Relaxed structures: MgGeO3

The amount of S in MgGeO3 was varied, by putting it in place of one O atom in cells of 40 and 10 atoms. In each cell the atoms and the lattice relaxed.

MgGeO3 (R-3), relaxed in HISS:
{"group": "R-3", "cell": {"a": 4.909, "c": 13.686}, "sites": [["Ge", "6c", 0, 0, 0.3461], ["Mg", "6c", 0, 0, 0.1413], ["O", "18f", 0.017, 0.3766, 0.9233]]}

S substituting for O in MgGeO3 (R-3), 16.7% S, relaxed in HSE06:
10
Lattice="5.1774 -0.0352 -0.1882 -2.5569 -4.3879 0.4523 0.1527 3.322 -5.4183" pbc="T T T"
O 4.61 1.929 -4.797
O 1.984 0.368 -4.572
S -0.452 -0.945 -3.7
Mg 2.136 -0.952 -2.964
O 3.144 -0.135 -1.378
O 1.098 -1.694 -1.141
O -1.557 -2.861 -0.928
Mg -0.058 -0.058 -0.755
Ge 2.708 -1.585 -0.094
Ge 0.099 -2.894 -0.024

S substituting for O in MgGeO3 (R-3), 16.7% S, relaxed in PBEsol:
10
Lattice="5.1951 -0.0336 -0.1791 -2.5676 -4.4067 0.4165 0.1457 3.2999 -5.3839" pbc="T T T"
O 4.623 1.901 -4.754
O 1.98 0.321 -4.544
S -0.475 -0.992 -3.688
Mg 2.144 -1.005 -2.946
O 3.16 -0.128 -1.388
O 1.104 -1.692 -1.163
O -1.569 -2.858 -0.973
Mg -0.055 -0.052 -0.758
Ge 2.716 -1.586 -0.087
Ge 0.093 -2.911 -0.048

S substituting for O in MgGeO3 (R-3), 16.7% S, relaxed in r2SCAN:
10
Lattice="5.1889 -0.0351 -0.1798 -2.5627 -4.3943 0.4328 0.1451 3.3099 -5.3928" pbc="T T T"
O 4.614 1.914 -4.768
O 1.981 0.345 -4.549
S -0.468 -0.967 -3.681
Mg 2.142 -0.978 -2.948
O 3.152 -0.129 -1.375
O 1.104 -1.693 -1.148
O -1.563 -2.859 -0.95
Mg -0.06 -0.056 -0.765
Ge 2.713 -1.587 -0.087
Ge 0.097 -2.899 -0.035

S substituting for O in MgGeO3 (R-3), 16.7% S, relaxed in r2SCAN+D3(BJ):
10
Lattice="5.1748 -0.0351 -0.1733 -2.5557 -4.3805 0.4162 0.1398 3.2875 -5.3372" pbc="T T T"
O 4.598 1.893 -4.71
O 1.969 0.329 -4.497
S -0.479 -0.978 -3.641
Mg 2.141 -0.994 -2.917
O 3.144 -0.123 -1.364
O 1.103 -1.686 -1.147
O -1.561 -2.842 -0.964
Mg -0.059 -0.054 -0.772
Ge 2.706 -1.581 -0.079
Ge 0.094 -2.891 -0.043

S substituting for O in MgGeO3 (R-3), 16.7% S, relaxed in HISS:
10
Lattice="5.1564 -0.0345 -0.1789 -2.5466 -4.3637 0.4392 0.1441 3.2962 -5.3792" pbc="T T T"
O 4.581 1.907 -4.761
O 1.966 0.36 -4.542
S -0.457 -0.949 -3.679
Mg 2.136 -0.958 -2.944
O 3.123 -0.131 -1.354
O 1.096 -1.688 -1.128
O -1.549 -2.838 -0.924
Mg -0.063 -0.059 -0.773
Ge 2.695 -1.575 -0.086
Ge 0.098 -2.876 -0.026
